Trigonal K2SeO3 from first principles

K2SeO3 was built from K2SO3 (P-3m1) by replacing S by Se.

How was it computed?
Our DFT code relaxed the cell in r2SCAN, with our DFT code's soft PAW datasets, plane waves to 500 eV, Gaussian smearing of 0.02 eV. That geometry also served for G0W0@HSE06 (VASP). A copy was also relaxed with PBEsol (our DFT code).

Computing times, on virtual CPUs of a shared AMD EPYC server
Method | k-points | One run
r2SCAN (our DFT code) | 5×5×3 | 36 s on 1 CPU
PBEsol (our DFT code) | 5×5×3 | 24 s on 1 CPU
OFR2 (VASP) | 5×5×3 | not given
r2SCAN+D3(BJ) (our DFT code) | 5×5×3 | 14 s on 1 CPU
HSE06 (VASP) | 3×3×2 | not given
RS-DDH (VASP) | 3×3×2 | not given
G0W0@HSE06 (VASP) | 3×3×2 | not given
evGW0@PBEsol (VASP) | 3×3×2 | not given
G0W0+BSE (VASP) | 4×4×3 | not given
One run is the wall time to compute the 12-atom cell from scratch, at fixed geometry with those k-points, plus any analysis of its bands, orbitals and charges, which differs between methods. One run of RS-DDH (VASP) leaves out the run for its permittivity. The time of a method with +BSE in its name includes its semilocal bands and screening, but not the run whose gap it borrows.

A machine-learned potential finds that this structure, once disturbed, distorts and gains at least 9 meV per atom. The G0W0@HSE06 gap is rough, as its basis and k-mesh aren't fully converged.

Where are the atoms?
The crystal is trigonal, P-3m1 (No. 164), with a = 6.146 Å, c = 7.000 Å. Its sites are O 6i (0.3801, 0.1901, 0.231); Se 2d (2/3, 1/3, 0.336); K 1a (0, 0, 0), 1b (0, 0, 1/2), 2d (1/3, 2/3, 0.143).

What does the calculation predict?
Band gap (eV): r2SCAN gives 4.78, G0W0@HSE06 gives 7.50, PBEsol gives 4.31
Formation energy (eV/atom): r2SCAN gives −1.597, PBEsol gives −1.517
Volume per atom (Å³): r2SCAN gives 19.08, PBEsol gives 19.05
Mean static permittivity: r2SCAN gives 10.8
Harmonic-mean electron mass (m_e): r2SCAN gives 1.287, PBEsol gives 1.327

In r2SCAN the gap is indirect; the valence edge is mainly O p. The self-consistent evGW0@PBEsol in the program VASP gives a band gap of 7.20 eV. Local-orbital LDA in the program SIESTA disagrees on the volume per atom, giving 17.68 Å³. Excitons were added by the Bethe-Salpeter equation (G0W0+BSE, in VASP), on PBEsol bands moved rigidly to the gap of G0W0@HSE06. In tests, such excitons' binding energies lay up to 35% above those of published calculations. The ions are held still. In a polar crystal their screening weakens the real binding, at times severalfold if it is well under 1 eV. The equation's k-mesh and limited bands can put its refractive index 5% off, or 10% near the absorption edge. Too narrow a borrowed gap puts the excitons too low by as much, and an index too high. In G0W0+BSE, the lowest direct exciton's binding energy is 2.26 eV, the lowest bright exciton's energy is 5.84 eV and the mean refractive index at 589 nm is 1.64. The binding energy counts from the smallest direct gap, and that exciton is dark or weak.

What is known of its stability?
At 0 K, r2SCAN finds it unstable, with imaginary vibration at the zone centre (down to 85i cm⁻¹).